Relaxed structures: Li3In2

In Li3In2, every In atom was replaced by Al or Ga. Each began in the structure of Li3In2, and the atoms and the lattice relaxed within its symmetry.

Li3In2 (R-3m), relaxed in PBE (GPAW):
{"group": "R-3m", "cell": {"a": 4.756, "c": 14.634}, "sites": [["In", "6c", 0, 0, 0.208], ["Li", "3a", 0, 0, 0], ["Li", "6c", 0, 0, 0.4042]]}

Li3In2 (R-3m), relaxed in optB88-vdW (VASP):
{"group": "R-3m", "cell": {"a": 4.757, "c": 14.615}, "sites": [["In", "6c", 0, 0, 0.2092], ["Li", "3a", 0, 0, 0], ["Li", "6c", 0, 0, 0.4043]]}

Li3In2 (R-3m), relaxed in LAK (VASP):
{"group": "R-3m", "cell": {"a": 4.815, "c": 14.731}, "sites": [["In", "6c", 0, 0, 0.2088], ["Li", "3a", 0, 0, 0], ["Li", "6c", 0, 0, 0.406]]}

Li3In2 (R-3m), relaxed in vdW-DF-C09 (SIESTA):
{"group": "R-3m", "cell": {"a": 4.73, "c": 14.588}, "sites": [["In", "6c", 0, 0, 0.208], ["Li", "3a", 0, 0, 0], ["Li", "6c", 0, 0, 0.4031]]}

Li3Al2 (R-3m), relaxed in PBE (GPAW):
{"group": "R-3m", "cell": {"a": 4.459, "c": 14.15}, "sites": [["Al", "6c", 0, 0, 0.1976], ["Li", "3a", 0, 0, 0], ["Li", "6c", 0, 0, 0.4029]]}

Li3Al2 (R-3m), relaxed in optB88-vdW (VASP):
{"group": "R-3m", "cell": {"a": 4.459, "c": 14.135}, "sites": [["Al", "6c", 0, 0, 0.1979], ["Li", "3a", 0, 0, 0], ["Li", "6c", 0, 0, 0.4026]]}

Li3Ga2 (R-3m), relaxed in PBE (GPAW):
{"group": "R-3m", "cell": {"a": 4.393, "c": 13.894}, "sites": [["Ga", "6c", 0, 0, 0.2012], ["Li", "3a", 0, 0, 0], ["Li", "6c", 0, 0, 0.4037]]}

Li3Ga2 (R-3m), relaxed in optB88-vdW (VASP):
{"group": "R-3m", "cell": {"a": 4.367, "c": 13.779}, "sites": [["Ga", "6c", 0, 0, 0.2018], ["Li", "3a", 0, 0, 0], ["Li", "6c", 0, 0, 0.4038]]}

Li3Ga2 (R-3m), relaxed in vdW-DF-C09 (SIESTA):
{"group": "R-3m", "cell": {"a": 4.355, "c": 13.741}, "sites": [["Ga", "6c", 0, 0, 0.2012], ["Li", "3a", 0, 0, 0], ["Li", "6c", 0, 0, 0.4028]]}

Li3Al2 (R-3m), held on the lattice of Li3In2, relaxed in PBE (GPAW):
{"group": "R-3m", "cell": {"a": 4.756, "c": 14.634}, "sites": [["Al", "6c", 0, 0, 0.1962], ["Li", "3a", 0, 0, 0], ["Li", "6c", 0, 0, 0.4023]]}

Li3Al2 (R-3m), held on the lattice of Li3In2, relaxed in optB88-vdW (VASP):
{"group": "R-3m", "cell": {"a": 4.757, "c": 14.614}, "sites": [["Al", "6c", 0, 0, 0.197], ["Li", "3a", 0, 0, 0], ["Li", "6c", 0, 0, 0.4019]]}
